Computed properties of Mo4V (I4/m)

Mo4V was built from Mo4Cr (I4/m) by replacing Cr by V.

How was it computed?
r2SCAN: meta-GGA DFT (VASP), gave the structure
PBEsol: plane-wave DFT (Quantum ESPRESSO), relaxed for itself
PET-OMat-S: machine-learned potential, relaxed for itself

Computing times, on virtual CPUs of a shared Intel Xeon server
Method | k-points | One run
r2SCAN (VASP) | 12×12×12 | not given
r2SCAN (GPAW) | 12×12×12 | 7.5 min on 8 CPUs
PBEsol (Quantum ESPRESSO) | 12×12×12 | not given
TM (VASP) | 12×12×12 | not given
PET-OMat-S | n/a | under 1 s on 1 CPU
One run is the wall time to compute the 5-atom cell from scratch, at fixed geometry with those k-points, plus any analysis of its bands, orbitals and charges, which differs between methods.

The density of states is a broadened average over interpolated bands, and can be 20% or more from the value at the Fermi level itself.

Where are the atoms?
The crystal is tetragonal (I4/m). Its primitive cell in extended XYZ format, in Å:
5
Lattice="-3.4865 3.4865 1.562 3.4865 -3.4865 1.562 3.4865 3.4865 -1.562" pbc="T T T"
V 0 0 0
Mo 2.788 1.407 0
Mo 0.698 2.08 1.562
Mo 1.407 4.185 0
Mo 2.08 -0.698 1.562

What does the calculation predict?
Property | Method and value
Formation energy (eV/atom) | r2SCAN gives −0.092, PBEsol gives −0.089, PET-OMat-S gives −0.081
Volume per atom (Å³) | r2SCAN gives 15.19, PBEsol gives 14.85, PET-OMat-S gives 15.29
Bulk modulus (GPa) | PET-OMat-S gives 239
Density of states at E_F (states/eV per atom) | r2SCAN gives 0.49, PBEsol gives 0.52

It has no band gap in r2SCAN, and the states at the Fermi level are mainly Mo d and V d.

What is known of its stability?
At 0 K, PET-OMat-S finds no imaginary vibration in a supercell of 40 atoms.